Relaxed structures: In2TeSe

The outermost plane of In on both faces of a (110) film of In2TeSe was replaced by Sc, Mn or La. The film has 12 atoms in its cell. They relaxed, at the in-plane lattice that an earlier step gave it.

A (110) film of In2TeSe, about 9 Å thick ({100} on the underlying cubic axes), relaxed in PBE:
12
Lattice="6.1565 0 0 0 6.1028 0 0 0 19.1029" pbc="T T F"
Te 0 0 6.144
In 0 3.051 6.435
In 3.078 0 6.646
Se 3.078 3.051 6.898
In 0 0 9.551
Se 3.078 0 9.551
Te 0 3.051 9.551
In 3.078 3.051 9.551
Se 3.078 3.051 12.205
In 3.078 0 12.457
In 0 3.051 12.668
Te 0 0 12.959

A (110) film of In2TeSe, about 9 Å thick ({100} on the underlying cubic axes), with Sc for the outermost In, relaxed in PBE:
12
Lattice="6.1565 0 0 0 6.1028 0 0 0 19.8152" pbc="T T F"
Te 0 0 6.546
Se 3.078 3.051 6.937
In 3.078 0 7.018
Sc 0 3.051 7.038
In 0 0 9.908
Se 3.078 0 9.908
Te 0 3.051 9.908
In 3.078 3.051 9.908
In 3.078 0 12.797
Sc 0 3.051 12.777
Se 3.078 3.051 12.879
Te 0 0 13.27

A (110) film of In2TeSe, about 9 Å thick ({100} on the underlying cubic axes), with Mn for the outermost In, spin-polarized, relaxed in PBE:
12
Lattice="6.1565 0 0 0 6.1028 0 0 0 19.8152" pbc="T T F"
Te 0 0 6.637
In 3.078 0 7.02
Mn 0 3.051 7.124
Se 3.078 3.051 7.211
In 0 0 9.908
Se 3.078 0 9.908
Te 0 3.051 9.908
In 3.078 3.051 9.908
Se 3.078 3.051 12.604
Mn 0 3.051 12.692
In 3.078 0 12.795
Te 0 0 13.178

A (110) film of In2TeSe, about 9 Å thick ({100} on the underlying cubic axes), with La for the outermost In, relaxed in PBE:
12
Lattice="6.1565 0 0 0 6.1028 0 0 0 19.8152" pbc="T T F"
Te 0 0 6.085
La 0 3.051 6.742
Se 3.078 3.051 6.838
In 3.078 0 6.97
In 0 0 9.908
Se 3.078 0 9.908
Te 0 3.051 9.908
In 3.078 3.051 9.908
In 3.078 0 12.845
Se 3.078 3.051 12.978
La 0 3.051 13.073
Te 0 0 13.731
